Crystal record: Rb2Pb2Cl3Br3 (P-4m2)

Rb2Pb2Cl3Br3 was modelled from Cs2Sn2Cl3Br3 (P-4m2; itself made from CsPbBr3 by substitution) by replacing Sn by Pb, then replacing Cs by Rb.

We optimised the atoms and lattice with plane-wave PBE in GPAW, keeping the symmetry. We then ran the hybrid HSE06@PBE (GPAW) on the result. For comparison we relaxed it with the machine-learned potential PET-OMat-S.

Computing times, on virtual CPUs of a shared server
Method | k-points | One run
PBE (GPAW) | 4×4×2 | 1.7 min on 2 CPUs
r2SCAN (VASP) | 4×4×2 | not given
HSE06@PBE (GPAW) | 2×2×1 | 56 s on 2 CPUs
PET-OMat-S | n/a | under 1 s on 1 CPU
One run is the wall time to compute the 10-atom cell from scratch, at fixed geometry with those k-points, plus any analysis of its bands, orbitals and charges, which differs between methods.

A machine-learned potential finds that this structure, once disturbed, distorts and gains at least 49 meV per atom. Spin-orbit coupling is left out of the properties listed below, though the crystal holds Pb. The formation energy's elemental references include the Br2 molecule. In PBE, the conduction edge lies off the points of symmetry and was only roughly located, which at times puts the electron mass 10% or more off.

The crystal is tetragonal (P-4m2). Its primitive cell in extended XYZ format, in Å:
10
Lattice="-5.809 0 0 0 -5.809 0 0 0 11.7682" pbc="T T T"
Cl 0 -2.904 3.39
Cl -2.904 0 8.378
Cl -2.904 -2.904 5.884
Br -2.904 0 2.619
Br -2.904 -2.904 0
Br 0 -2.904 9.149
Pb -2.904 -2.904 3.049
Pb -2.904 -2.904 8.719
Rb 0 0 0
Rb 0 0 5.884

At 0 K, PBE finds it unstable, with imaginary vibration at the zone centre (down to 35i cm⁻¹).

Band gap (eV): PBE gives 2.07, HSE06@PBE gives 2.78
Formation energy (eV/atom): PBE gives −1.416, PET-OMat-S gives −1.501
Volume per atom (Å³): PBE gives 39.71, PET-OMat-S gives 39.84
Harmonic-mean electron mass (m_e): PBE gives 0.318
Harmonic-mean hole mass (m_e): PBE gives 0.25

In PBE the gap is nearly direct; the valence edge is mainly Br p, Pb s and Cl p; the conduction edge is mainly Pb p. Local-orbital LDA in the program SIESTA disagrees on the volume per atom, giving 35.75 Å³.